Computed properties of NbAuPd (Cmme)

NbAuPd was modelled from NbAuAg (Cmme) by replacing Ag by Pd.

Method
Our DFT code relaxed the cell in r2SCAN, with our DFT code's soft PAW datasets, plane waves to 500 eV, Gaussian smearing of 0.1 eV. A copy was also relaxed with the hybrid HSE06 (our DFT code), PBEsol (our DFT code) and the machine-learned potential SevenNet-0.

Computing times, on virtual CPUs of a shared Intel Xeon server
Method | k-points | One run
r2SCAN (our DFT code) | 13×13×3 | 3.2 min on 1 CPU
PBEsol (our DFT code) | 13×13×3 | 2.4 min on 1 CPU
r2SCAN+SOC (our DFT code) | 13×13×3 | 6 min on 2 CPUs
rMS-RPBEl (VASP) | 13×13×3 | not given
HISS (our DFT code) | 11×11×3 | 2.1 min on 6 CPUs
HSE06 (our DFT code) | 11×11×3 | 1.7 min on 6 CPUs
SevenNet-0 | n/a | under 1 s on 1 CPU
One run is the wall time to compute the 6-atom cell from scratch, at fixed geometry with those k-points, plus any analysis of its bands, orbitals and charges, which differs between methods.

To within 0.02 Å, the relaxed crystal has the higher symmetry P4/nmm. In a test of crystals so near a higher symmetry, about one in twenty had stopped over 1 meV per atom short of its minimum. HSE06 tends to make a metal's bands too wide and its moments too large, so a GGA is often nearer to measurement. The density of states is a broadened average over interpolated bands, and can be 20% or more from the value at the Fermi level itself.

Properties
Formation energy (eV/atom): r2SCAN gives −0.154, HSE06 gives −0.164, PBEsol gives −0.143, SevenNet-0 gives −0.170
Volume per atom (Å³): r2SCAN gives 16.69, HSE06 gives 16.63, PBEsol gives 16.26, SevenNet-0 gives 17.34
Bulk modulus (GPa): PBEsol gives 195
Density of states at E_F (states/eV per atom): r2SCAN gives 0.59, HSE06 gives 0.46, PBEsol gives 0.66
Shear modulus (GPa): PBEsol gives 47
Debye temperature from elasticity (K): PBEsol gives 247
Highest phonon at Γ (cm⁻¹): r2SCAN gives 246, PBEsol gives 247, SevenNet-0 gives 199

It has no band gap in r2SCAN, and the states at the Fermi level are mainly Nb d and Pd d. It has none in HISS or HSE06 either.

Stability
At 0 K, r2SCAN finds no imaginary vibration at the zone centre, though SevenNet-0 finds almost no stiffness against one strain.

Structure
The crystal is orthorhombic (Cmme). Its primitive cell in extended XYZ format, in Å:
6
Lattice="2.0061 -2.0068 0 2.0061 2.0068 0 0 0 12.4391" pbc="T T T"
Nb 2.006 1.003 1.14
Nb 2.006 -1.003 11.299
Pd 2.006 1.003 5.267
Pd 2.006 -1.003 7.172
Au 2.006 1.003 9.191
Au 2.006 -1.003 3.248